Trigonal Pb2GeS3 from first principles

The starting structure is that of Sn2GeTe3 (P-3m1), with Sn replaced by Pb and Te replaced by S.

Method
Structure relaxed by PBEsol in the program Quantum ESPRESSO. Also run on that structure: TASK (GPAW). Relaxed separately: the machine-learned potential SevenNet-l3i5 and PBE (VASP).

Computing times, on virtual CPUs of a shared server
Method | k-points | One run
PBEsol (Quantum ESPRESSO) | 7×7×3 | 3 min on 1 CPU
PBE (VASP) | 7×7×3 | not given
TASK (GPAW) | 7×7×3 | not given
SevenNet-l3i5 | n/a | under 1 s on 1 CPU
One run is the wall time to compute the 6-atom cell from scratch, at fixed geometry with those k-points, plus any analysis of its bands, orbitals and charges, which differs between methods.

A machine-learned potential finds that this structure, once disturbed, distorts and gains at least 13 meV per atom. Spin-orbit coupling is left out of the properties listed below, though the crystal holds Pb. The formation energy's elemental references include the S8 molecule.

Properties
Method | Band gap (eV) | Formation energy (eV/atom) | Volume per atom (Å³) | Bulk modulus (GPa)
PBEsol | 0.00 | −0.446 | 23.31 | n/a
SevenNet-l3i5 | n/a | −0.408 | 24.76 | 58
TASK | 0.80 | n/a | n/a | n/a
PBE | 0.26 | −0.419 | 24.56 | n/a

It has no band gap in PBEsol.

Stability
At 0 K, SevenNet-l3i5 finds it unstable, with imaginary vibration at the zone centre (down to 74i cm⁻¹).

Structure
data_Pb2GeS3
_symmetry_space_group_name_H-M 'P-3m1'
_symmetry_Int_Tables_number 164
_cell_length_a 4.025
_cell_length_b 4.025
_cell_length_c 9.967
_cell_angle_alpha 90
_cell_angle_beta 90
_cell_angle_gamma 120
loop_
_atom_site_label
_atom_site_fract_x
_atom_site_fract_y
_atom_site_fract_z
S1 0.3333 0.6667 0.3567
S2 0 0 0
Ge1 0 0 0.5
Pb1 0.6667 0.3333 0.1779

Ge has 6 S at 2.73 Å; Pb has 6 S at 2.92 to 2.93 Å.